SnGe6Se3S2Te2 (Imm2)

SnGe6Se3S2Te2 was derived from SnGe6Se5Te2 (Imm2; itself made from GeSe by substitution) by replacing 40% of the Se by S in an ordered pattern.

Method
r2SCAN: meta-GGA DFT (VASP), gave the structure
PBEsol: plane-wave DFT (VASP), relaxed for itself
PET-OMat-S: machine-learned potential, relaxed for itself

Computing times, on virtual CPUs of a shared Intel Xeon server
Method | k-points | One run
r2SCAN (VASP) | 6×6×6 | 3.3 min on 16 CPUs
PBEsol (VASP) | 6×6×6 | 3.4 min on 6 CPUs
HSE06 (VASP) | 4×4×4 | 67 min on 16 CPUs
G0W0@r2SCAN (VASP) | 4×4×4 | 96 min on 16 CPUs
PET-OMat-S | n/a | under 1 s on 1 CPU
One run is the wall time to compute the 14-atom cell from scratch, at fixed geometry with those k-points, plus any analysis of its bands, orbitals and charges, which differs between methods.

A machine-learned potential finds that this structure, once disturbed, distorts and gains at least 17 meV per atom. Spin-orbit coupling is left out of the properties listed below, though the crystal holds Te. The formation energy's elemental references include the S8 molecule.

Structure
data_SnGe6Se3S2Te2
_symmetry_space_group_name_H-M 'Imm2'
_symmetry_Int_Tables_number 44
_cell_length_a 3.939
_cell_length_b 5.794
_cell_length_c 30.423
_cell_angle_alpha 90
_cell_angle_beta 90
_cell_angle_gamma 90
loop_
_atom_site_label
_atom_site_fract_x
_atom_site_fract_y
_atom_site_fract_z
Ge1 0 0 0.9997
Ge2 0 0 0.4399
Ge3 0 0 0.8663
Ge4 0 0 0.2885
Ge5 0 0 0.7229
Ge6 0 0 0.5774
Se1 0 0.5 0.2783
S1 0.5 0 0.2124
Se2 0 0.5 0.1335
S2 0.5 0 0.4907
Se3 0 0.5 0.4219
Sn1 0 0 0.1541
Te1 0.5 0 0.3518
Te2 0.5 0 0.0623

Stability
At 0 K, PET-OMat-S finds it unstable, with imaginary vibration at the zone centre (down to 131i cm⁻¹).

Properties
Property | Method and value
Band gap (eV) | r2SCAN gives 0.13, PBEsol gives 0.00
Formation energy (eV/atom) | r2SCAN gives −0.129, PBEsol gives −0.199, PET-OMat-S gives −0.185
Volume per atom (Å³) | r2SCAN gives 24.80, PBEsol gives 23.23, PET-OMat-S gives 25.11

The r2SCAN gap is so narrow that the bands may be crossed or inverted. GAM in the program VASP has no result, as it relaxes the crystal to another structure.